Sc2CuC2 (C2/m)

This crystal was built from Sc2MnC2 (C2/m) by replacing Mn by Cu.

How was it computed?
The geometry is from r2SCAN (VASP, 520 eV cutoff) under symmetry constraints. Single-point runs followed with AM05 (Quantum ESPRESSO). Values from PBEsol (VASP) and the machine-learned potential PET-OMat-S follow a separate relaxation.

Computing times, on virtual CPUs of a shared Intel Xeon server
Method | k-points | One run
r2SCAN (VASP) | 8×8×6 | not given
PBEsol (VASP) | 8×8×6 | not given
AM05 (Quantum ESPRESSO) | 8×8×6 | 5.3 min on 6 CPUs
MGGAC (VASP) | 8×8×6 | not given
LAK (VASP) | 8×8×6 | not given
HSE06 (VASP) | 4×4×3 | not given
PET-OMat-S | n/a | under 1 s on 1 CPU
One run is the wall time to compute the 10-atom cell from scratch, at fixed geometry with those k-points, plus any analysis of its bands, orbitals and charges, which differs between methods.

The formation energy's elemental references include diamond-cubic C. Optical values are for the mean permittivity over polarisations, from direct transitions, broadened by 0.1 eV or more, and lack excitons, local fields and phonons. They have a k-mesh of their own (12×12×8), which can leave them a few per cent off. Free electrons have Gaussian fillings of 0.2 eV here, and an assumed damping of 0.1 eV. In tests on known metals, the reflectance of orange or red light was typically 5 points off, but up to 30 in coloured ones such as copper and gold. In tests on known crystals, the index and extinction at 193 nm were typically 0.1 off, and at times 0.6. The density of states is a broadened average over interpolated bands, and can be 20% or more from the value at the Fermi level itself.

Where are the atoms?
Monoclinic, C2/m (No. 12), with a = 10.334 Å, b = 4.678 Å, c = 6.574 Å, β = 119.8°
C 4i (0.1725, 0, 0.077), 4i (0.5315, 0, 0.288)
Sc 4i (0.0449, 0, 0.260), 4i (0.6704, 0, 0.070)
Cu 4i (0.3622, 0, 0.381)

What does the calculation predict?
Property | Method and value
Formation energy (eV/atom) | r2SCAN gives −0.278, PBEsol gives −0.171, PET-OMat-S gives −0.169
Volume per atom (Å³) | r2SCAN gives 13.78, PBEsol gives 13.28, PET-OMat-S gives 13.53
Reflectance at 589 nm (%) | r2SCAN gives 38.8, PBEsol gives 39.9
Refractive index at 589 nm | r2SCAN gives 2.75, PBEsol gives 2.69
Extinction coefficient at 193 nm | r2SCAN gives 1.64, PBEsol gives 1.61
Bulk modulus (GPa) | PET-OMat-S gives 102
Density of states at E_F (states/eV per atom) | r2SCAN gives 0.36, PBEsol gives 0.48, AM05 gives 0.46

It has no band gap in r2SCAN, and the states at the Fermi level are mainly Sc d, C p and Cu d.

What is known of its stability?
At 0 K, PET-OMat-S finds no imaginary vibration in a supercell of 80 atoms.